Relaxed structures: Y2PdTe

In Y2PdTe, every Pd atom was replaced by Cu or Pt. Each began in the structure of Y2PdTe, and the atoms and the lattice relaxed within its symmetry.

Y2PdTe (R3m), relaxed in PBEsol (our DFT code):
{"group": "R3m", "cell": {"a": 4.117, "c": 21.511}, "sites": [["Pd", "3a", 0, 0, 0.5954], ["Te", "3a", 0, 0, 0.4292], ["Y", "3a", 0, 0, 0.0001], ["Y", "3a", 0, 0, 0.1923]]}

Y2PdTe (R3m), relaxed in LDA (VASP):
{"group": "R3m", "cell": {"a": 4.077, "c": 21.355}, "sites": [["Pd", "3a", 0, 0, 0.5955], ["Te", "3a", 0, 0, 0.4292], ["Y", "3a", 0, 0, 0.1924], ["Y", "3a", 0, 0, 0]]}

Y2PdTe (R3m), relaxed in r2SCAN+SOC (our DFT code):
{"group": "R3m", "cell": {"a": 4.188, "c": 21.644}, "sites": [["Pd", "3a", 0, 0, 0.5951], ["Te", "3a", 0, 0, 0.4293], ["Y", "3a", 0, 0, 0.1931], ["Y", "3a", 0, 0, 0.9994]]}

Y2PdTe (R3m), relaxed in OFR2 (VASP):
{"group": "R3m", "cell": {"a": 4.141, "c": 21.464}, "sites": [["Pd", "3a", 0, 0, 0.4047], ["Te", "3a", 0, 0, 0.5707], ["Y", "3a", 0, 0, 0.0002], ["Y", "3a", 0, 0, 0.8073]]}

Y2PdTe (R3m), relaxed in HSE12 (our DFT code):
{"group": "R3m", "cell": {"a": 4.19, "c": 21.563}, "sites": [["Pd", "3a", 0, 0, 0.4051], ["Te", "3a", 0, 0, 0.5706], ["Y", "3a", 0, 0, 0.0002], ["Y", "3a", 0, 0, 0.807]]}

Y2PdTe (R3m), relaxed in HSE06 (our DFT code):
{"group": "R3m", "cell": {"a": 4.188, "c": 21.585}, "sites": [["Pd", "3a", 0, 0, 0.595], ["Te", "3a", 0, 0, 0.4294], ["Y", "3a", 0, 0, 0.1929], ["Y", "3a", 0, 0, 0.9998]]}

Y2PdTe (R3m), relaxed in rev-vdW-DF2 (CP2K):
{"group": "R3m", "cell": {"a": 4.162, "c": 21.765}, "sites": [["Pd", "3a", 0, 0, 0.4042], ["Te", "3a", 0, 0, 0.5711], ["Y", "3a", 0, 0, 0.0005], ["Y", "3a", 0, 0, 0.8072]]}

Y2CuTe (R3m), relaxed in PBEsol (our DFT code):
{"group": "R3m", "cell": {"a": 4.105, "c": 21.133}, "sites": [["Cu", "3a", 0, 0, 0.4046], ["Te", "3a", 0, 0, 0.571], ["Y", "3a", 0, 0, 0.8089], ["Y", "3a", 0, 0, 0.9985]]}

Y2CuTe (R3m), relaxed in LDA (VASP):
{"group": "R3m", "cell": {"a": 4.065, "c": 20.941}, "sites": [["Cu", "3a", 0, 0, 0.5954], ["Te", "3a", 0, 0, 0.429], ["Y", "3a", 0, 0, 0.0014], ["Y", "3a", 0, 0, 0.1912]]}

Y2CuTe (R3m), relaxed in r2SCAN+SOC (our DFT code):
{"group": "R3m", "cell": {"a": 4.173, "c": 21.318}, "sites": [["Cu", "3a", 0, 0, 0.5954], ["Te", "3a", 0, 0, 0.4291], ["Y", "3a", 0, 0, 0.0007], ["Y", "3a", 0, 0, 0.1919]]}

Y2CuTe (R3m), relaxed in HSE12 (our DFT code):
{"group": "R3m", "cell": {"a": 4.186, "c": 21.237}, "sites": [["Cu", "3a", 0, 0, 0.4045], ["Te", "3a", 0, 0, 0.5709], ["Y", "3a", 0, 0, 0.8094], ["Y", "3a", 0, 0, 0.9982]]}

Y2CuTe (R3m), relaxed in HSE06 (our DFT code):
{"group": "R3m", "cell": {"a": 4.183, "c": 21.262}, "sites": [["Cu", "3a", 0, 0, 0.5955], ["Te", "3a", 0, 0, 0.429], ["Y", "3a", 0, 0, 0.0017], ["Y", "3a", 0, 0, 0.1907]]}

Y2CuTe (R3m), relaxed in rev-vdW-DF2 (CP2K):
{"group": "R3m", "cell": {"a": 4.155, "c": 21.359}, "sites": [["Cu", "3a", 0, 0, 0.5959], ["Te", "3a", 0, 0, 0.4287], ["Y", "3a", 0, 0, 0.0008], ["Y", "3a", 0, 0, 0.1917]]}

Y2PtTe (R3m), relaxed in LDA (VASP):
{"group": "R3m", "cell": {"a": 4.096, "c": 21.271}, "sites": [["Pt", "3a", 0, 0, 0.4045], ["Te", "3a", 0, 0, 0.5707], ["Y", "3a", 0, 0, 0.0009], ["Y", "3a", 0, 0, 0.8069]]}

Y2PtTe (R3m), relaxed in r2SCAN+SOC (our DFT code):
{"group": "R3m", "cell": {"a": 4.191, "c": 21.595}, "sites": [["Pt", "3a", 0, 0, 0.5953], ["Te", "3a", 0, 0, 0.4293], ["Y", "3a", 0, 0, 0.1941], ["Y", "3a", 0, 0, 0.9983]]}

Y2PtTe (R3m), relaxed in OFR2 (VASP):
{"group": "R3m", "cell": {"a": 4.149, "c": 21.405}, "sites": [["Pt", "3a", 0, 0, 0.5955], ["Te", "3a", 0, 0, 0.4293], ["Y", "3a", 0, 0, 0.1934], ["Y", "3a", 0, 0, 0.9988]]}

Y2PtTe (R3m), relaxed in HSE12 (our DFT code):
{"group": "R3m", "cell": {"a": 4.194, "c": 21.499}, "sites": [["Pt", "3a", 0, 0, 0.4048], ["Te", "3a", 0, 0, 0.5705], ["Y", "3a", 0, 0, 0.0014], ["Y", "3a", 0, 0, 0.8063]]}

Y2PtTe (R3m), relaxed in HSE06 (our DFT code):
{"group": "R3m", "cell": {"a": 4.193, "c": 21.518}, "sites": [["Pt", "3a", 0, 0, 0.5952], ["Te", "3a", 0, 0, 0.4295], ["Y", "3a", 0, 0, 0.1937], ["Y", "3a", 0, 0, 0.9986]]}

Y2PtTe (R3m), relaxed in rev-vdW-DF2 (CP2K):
{"group": "R3m", "cell": {"a": 4.174, "c": 21.672}, "sites": [["Pt", "3a", 0, 0, 0.4042], ["Te", "3a", 0, 0, 0.571], ["Y", "3a", 0, 0, 0.0014], ["Y", "3a", 0, 0, 0.8064]]}

Y2CuTe (R3m), held on the lattice of Y2PdTe, relaxed in r2SCAN (our DFT code):
{"group": "R3m", "cell": {"a": 4.187, "c": 21.645}, "sites": [["Cu", "3a", 0, 0, 0.5956], ["Te", "3a", 0, 0, 0.429], ["Y", "3a", 0, 0, 0.0006], ["Y", "3a", 0, 0, 0.1918]]}

Y2CuTe (R3m), held on the lattice of Y2PdTe, relaxed in PBEsol (our DFT code):
{"group": "R3m", "cell": {"a": 4.117, "c": 21.511}, "sites": [["Cu", "3a", 0, 0, 0.4044], ["Te", "3a", 0, 0, 0.5711], ["Y", "3a", 0, 0, 0.8091], ["Y", "3a", 0, 0, 0.9985]]}

Y2CuTe (R3m), held on the lattice of Y2PdTe, relaxed in LDA (VASP):
{"group": "R3m", "cell": {"a": 4.077, "c": 21.354}, "sites": [["Cu", "3a", 0, 0, 0.4044], ["Te", "3a", 0, 0, 0.5711], ["Y", "3a", 0, 0, 0.8089], ["Y", "3a", 0, 0, 0.9986]]}

Y2CuTe (R3m), held on the lattice of Y2PdTe, relaxed in r2SCAN+SOC (our DFT code):
{"group": "R3m", "cell": {"a": 4.188, "c": 21.644}, "sites": [["Cu", "3a", 0, 0, 0.5956], ["Te", "3a", 0, 0, 0.429], ["Y", "3a", 0, 0, 0.0006], ["Y", "3a", 0, 0, 0.1918]]}

Y2CuTe (R3m), held on the lattice of Y2PdTe, relaxed in HSE12 (our DFT code):
{"group": "R3m", "cell": {"a": 4.189, "c": 21.564}, "sites": [["Cu", "3a", 0, 0, 0.4042], ["Te", "3a", 0, 0, 0.571], ["Y", "3a", 0, 0, 0.8096], ["Y", "3a", 0, 0, 0.9982]]}

Y2CuTe (R3m), held on the lattice of Y2PdTe, relaxed in HSE06 (our DFT code):
{"group": "R3m", "cell": {"a": 4.188, "c": 21.585}, "sites": [["Cu", "3a", 0, 0, 0.4042], ["Te", "3a", 0, 0, 0.5711], ["Y", "3a", 0, 0, 0.8095], ["Y", "3a", 0, 0, 0.9982]]}

Y2CuTe (R3m), held on the lattice of Y2PdTe, relaxed in rev-vdW-DF2 (CP2K):
{"group": "R3m", "cell": {"a": 4.162, "c": 21.765}, "sites": [["Cu", "3a", 0, 0, 0.4039], ["Te", "3a", 0, 0, 0.5714], ["Y", "3a", 0, 0, 0.8085], ["Y", "3a", 0, 0, 0.9992]]}
